Crystal record: InGa2Al2AsSb4 (C2)

This crystal was built from Ga3Al2AsSb4 (Imm2; itself made from GaSb by substitution) by replacing 33.3% of the Ga by In in an ordered pattern.

How was it computed?
We optimised the atoms and lattice with plane-wave r2SCAN in our DFT code, keeping the symmetry. We then ran the hybrid PBE0@PBE (GPAW) on the result. For comparison we relaxed it with PBEsol (our DFT code).

Computing times, on virtual CPUs of a shared Intel Xeon (Granite Rapids) server
Method | k-points | One run
r2SCAN (our DFT code) | 3×3×3 | 2.5 min on 6 CPUs
PBEsol (our DFT code) | 3×3×3 | 3.3 min on 2 CPUs
PBE0@PBE (GPAW) | 2×2×2 | not given
One run is the wall time to compute the 20-atom cell from scratch, at fixed geometry with those k-points, plus any analysis of its bands, orbitals and charges, which differs between methods.

Where are the atoms?
data_InGa2Al2AsSb4
_symmetry_space_group_name_H-M 'C2'
_symmetry_Int_Tables_number 5
_cell_length_a 6.152
_cell_length_b 30.555
_cell_length_c 6.151
_cell_angle_alpha 90
_cell_angle_beta 90.11
_cell_angle_gamma 90
loop_
_atom_site_label
_atom_site_fract_x
_atom_site_fract_y
_atom_site_fract_z
Al1 0 0.5065 0.5
Al2 0 0.0072 0
Al3 0 0.8001 0
Al4 0 0.2999 0.5
Ga1 0 0.5939 0
Ga2 0 0.0931 0.5
In1 0 0.6975 0.5
Ga3 0 0.1951 0
Ga4 0 0.9047 0.5
In2 0 0.4025 0
As1 0.2536 0.0497 0.2497
Sb1 0.2417 0.1432 0.7571
Sb2 0.2363 0.2497 0.2357
Sb3 0.2635 0.3503 0.7359
Sb4 0.2588 0.4569 0.2576

What does the calculation predict?
Method | Band gap (eV) | Formation energy (eV/atom) | Volume per atom (Å³) | Harmonic-mean hole mass (m_e)
r2SCAN | 0.64 | −0.270 | 28.90 | 0.12
PBE0@PBE | 1.50 | n/a | n/a | n/a
PBEsol | 0.28 | −0.129 | 28.59 | n/a

In r2SCAN the gap is nearly direct in this ordered cell; the valence edge is mainly Sb p.

What is known of its stability?
At 0 K, the machine-learned potential PET-OMAD-S finds no imaginary vibration in a supercell of 80 atoms. Its r2SCAN energy of mixing from Ga3Al2AsSb4 and In3Al2AsSb4 in the Imm2 structure is +7 meV/atom.